Trigonal Lu2Fe17C3 from first principles

The starting structure is Materials Project mp-974000.

Method
VASP relaxed the atoms and the lattice in PBE, with PBE PAW potentials (C, Fe_pv, Lu_3), a 520 eV cutoff, Gaussian smearing of 0.1 eV and 4×4×4 k-points along the computed cell's own vectors. The spins are collinear and spin–orbit coupling is left out, so no moment has an orbital part. An atom's moment is the part within a sphere round it, so the atoms' moments needn't add up to the cell's. In a test, such moments on V to Ni lay typically 0.2 to 0.4 μB from measured ordered moments.

Computing times, on virtual CPUs of a shared Intel Xeon server
Method | k-points | Work | Runs | Total CPU time
PBE (VASP) | 4×4×4 | 1 cell of 22 atoms, relaxed | 2 | 66 min
A total includes any relaxation, mostly from another method's geometry, and further runs for band edges, spin states, other properties or references, whose cells and meshes can differ.

The PBE formation energy is against the pure elements, each relaxed by the same method, and has no fitted corrections. In a test on known compounds, such values lay typically 0.05 eV per atom from measured enthalpies, and over 0.18 in one case of ten. It doesn't show whether the crystal is stable against other compounds.

Structure
The crystal is trigonal (R-3m). Its 22-atom cell in JSON:
{"lattice_angstrom": [[4.2727, 2.4669, 4.1661], [-4.2727, 2.4669, 4.1661], [0.0, -4.9337, 4.1661]], "species": ["C", "C", "C", "Fe", "Fe", "Fe", "Fe", "Fe", "Fe", "Fe", "Fe", "Fe", "Fe", "Fe", "Fe", "Fe", "Fe", "Fe", "Fe", "Fe", "Lu", "Lu"], "fractional": [[0.5, 0.0, 0.5], [0.0, 0.5, 0.5], [0.5, 0.5, 0.0], [0.0961, 0.0961, 0.0961], [0.9039, 0.9039, 0.9039], [0.2838, 0.0, 0.7162], [0.0, 0.7162, 0.2838], [0.7162, 0.2838, 0.0], [0.7162, 0.0, 0.2838], [0.0, 0.2838, 0.7162], [0.2838, 0.7162, 0.0], [0.6552, 0.6552, 0.1466], [0.6552, 0.1466, 0.6552], [0.1466, 0.6552, 0.6552], [0.8534, 0.3448, 0.3448], [0.3448, 0.8534, 0.3448], [0.3448, 0.3448, 0.8534], [0.0, 0.5, 0.0], [0.5, 0.0, 0.0], [0.0, 0.0, 0.5], [0.342, 0.342, 0.342], [0.658, 0.658, 0.658]]}

Spin moments in μB, in the same order of atoms:
PBE: −0.12 −0.12 −0.12 2.60 2.60 1.70 1.70 1.70 1.70 1.70 1.70 2.15 2.15 2.15 2.15 2.15 2.15 2.44 2.44 2.44 −0.26 −0.26

Results
Net spin moment of the 22-atom cell: PBE gives 33.98 μB
Formation energy: PBE gives −0.093 eV/atom
Volume: PBE gives 11.98 Å³ per atom

In PBE the state given has parallel spins, and no gap or one of under 0.1 eV. Its spins started with sizes of 3 μB on Fe. The crystal was relaxed from a start with parallel spins. No other order was tried, so the true one is left open. The relaxation kept the symmetry of the atoms and their starting spins. Any distortions of under 0.02 Å were then averaged out.